Computed properties of IrCo2NiSi4 (Pmmm)

The starting structure is that of CoSi (Pm-3m), with 1/4 of the Co replaced by Ir and 1/4 of the Co replaced by Ni in one ordered arrangement.

We optimised the atoms and lattice with plane-wave r2SCAN in VASP, keeping the symmetry. We then ran PBEsol+SOC (VASP) on the result. For comparison we relaxed it with PBEsol (VASP) and the machine-learned potential PET-OMat-S.

Computing times, on virtual CPUs of a shared Intel Xeon server
Method | k-points | One run
r2SCAN (VASP) | 12×9×5 | not given
r2SCAN (GPAW) | 12×9×5 | 2.5 min on 8 CPUs
PBEsol (VASP) | 12×9×5 | not given
PBEsol+SOC (VASP) | 12×9×5 | not given
MVS (VASP) | 12×9×5 | not given
revTPSS (VASP) | 12×9×5 | not given
PET-OMat-S | n/a | under 1 s on 1 CPU
PBEsol+DMFT (w2dynamics) | 12×10×6 | not given
One run is the wall time to compute the 8-atom cell from scratch, at fixed geometry with those k-points, plus any analysis of its bands, orbitals and charges, which differs between methods. DMFT's k-points and times are for primitive cells, which can have fewer atoms, and one run covers its bands and all the iterations of its loop.

A machine-learned potential finds that this structure, once disturbed, distorts and gains at least 78 meV per atom. The properties listed below are for a state with no moment on Co or Ni. The density of states is a broadened average over interpolated bands, and can be 20% or more from the value at the Fermi level itself.

{"space_group": "Pmmm (No. 47)", "abc_angstrom": [3.201, 3.783, 7.468], "angles": [90, 90, 90], "sites": [["Si", "1d", 0.5, 0, 0.5], ["Si", "2t", 0.5, 0.5, 0.2362], ["Si", "1b", 0.5, 0, 0], ["Co", "2q", 0, 0, 0.2465], ["Ni", "1e", 0, 0.5, 0], ["Ir", "1g", 0, 0.5, 0.5]]}

Property | Method and value
Formation energy (eV/atom) | r2SCAN gives −0.262, PBEsol gives −0.439, PET-OMat-S gives −0.322
Volume per atom (Å³) | r2SCAN gives 11.31, PBEsol gives 11.32, PET-OMat-S gives 11.65
Bulk modulus (GPa) | PET-OMat-S gives 206
Density of states at E_F (states/eV per atom) | r2SCAN gives 0.45, PBEsol gives 0.52, PBEsol+SOC gives 0.53

It has no band gap in r2SCAN. Dynamical mean-field theory (PBEsol+DMFT in w2dynamics; U = 7.3 eV and J = 0.88 eV on Co d; U = 8.5 eV and J = 0.93 eV on Ni d) describes the paramagnet at 600 K. Such results depend on U and J. The paramagnet is a Fermi liquid. It has a mass enhancement of 1.2 and no large unscreened d moment.

At 0 K, PET-OMat-S finds it unstable, with imaginary vibration at the zone centre (down to 88i cm⁻¹).